Relaxed structures: GaAl2As3

One point defect at a time was put into GaAl2As3: Al vacancy; As vacancy (next to 3 Al and 1 Ga); Al interstitial. The perfect cell has 30 atoms. Its lattice was held, and the atoms relaxed.

A neutral As vacancy (next to 3 Al and 1 Ga) in GaAl2As3 (Imm2), 30-atom cell, relaxed in PBEsol (GPAW):
29
Lattice="6.0389 -6.0323 2.8399 -6.0389 -6.0323 -2.8399 8.0518 0 -5.6799" pbc="T T T"
Ga 8.013 -12.008 -5.667
Al 4.016 -8.027 -5.642
Al 8.112 -8.047 -5.636
Al 4.04 -4.059 -5.623
As 8.065 -6.013 -4.252
As 3.916 -1.998 -4.271
As 8.025 -1.991 -4.264
As 4.059 -10.065 -4.247
As 0.004 -6.045 -4.242
As 7.997 -10.022 -4.133
As 4.169 -6.077 -4.134
Al 1.678 -1.885 -3.111
Al 2.011 -10.023 -2.851
Ga -2.032 -6.111 -2.851
Ga 10.133 -6.068 -2.918
Al 5.978 -1.999 -2.876
Ga 2.054 -6.006 -2.838
Al 5.96 -9.95 -2.645
Ga 6.217 -6.235 -2.54
As 1.943 -3.894 -1.543
As -2.001 -8.088 -1.38
As 2.101 -8.03 -1.407
As -2.028 -4.062 -1.441
As 6.04 -3.988 -1.425
Al 4.228 -8.165 -0.134
Al 3.988 -3.982 -0.079
Al -0.005 -4.011 -0.026
As 4.089 -6.077 1.276
As 7.994 -6.033 1.377

A neutral Al interstitial in GaAl2As3 (Imm2), 30-atom cell, relaxed in PBEsol (GPAW):
31
Lattice="6.0389 -6.0323 2.8399 -6.0389 -6.0323 -2.8399 8.0518 0 -5.6799" pbc="T T T"
Ga 2.047 -5.972 -8.47
Al 3.959 -7.985 -5.58
Al 8.111 -7.959 -5.612
Al 4.077 -3.957 -5.612
Al 8.06 -3.937 -5.64
As 8.182 -9.979 -4.254
As 4 -9.995 -4.173
As 4.014 -5.96 -4.226
As -0.002 -5.929 -4.24
As 8.053 -5.943 -4.239
As 4.021 -1.929 -4.245
As 8.042 -1.943 -4.209
Al 1.846 -9.956 -2.883
Al 6.183 -9.939 -2.905
Ga 6.036 -5.961 -2.832
Ga 2.016 -5.909 -2.795
Ga 10.045 -5.945 -2.805
Al 2.03 -1.932 -2.83
Al 6.013 -1.896 -2.84
Ga -1.995 -6.232 -2.605
As 5.924 -3.917 -1.457
As 2.034 -11.992 -1.394
As 6.042 -7.958 -1.386
As 2.013 -7.95 -1.403
As -1.995 -3.963 -1.382
As 1.998 -3.903 -1.375
Al 4.023 -10.143 -1.33
As -2.027 -8.179 -1.198
Al 3.99 -3.983 0.028
Al 4.023 -7.883 0.087
As 4.037 -5.922 1.507
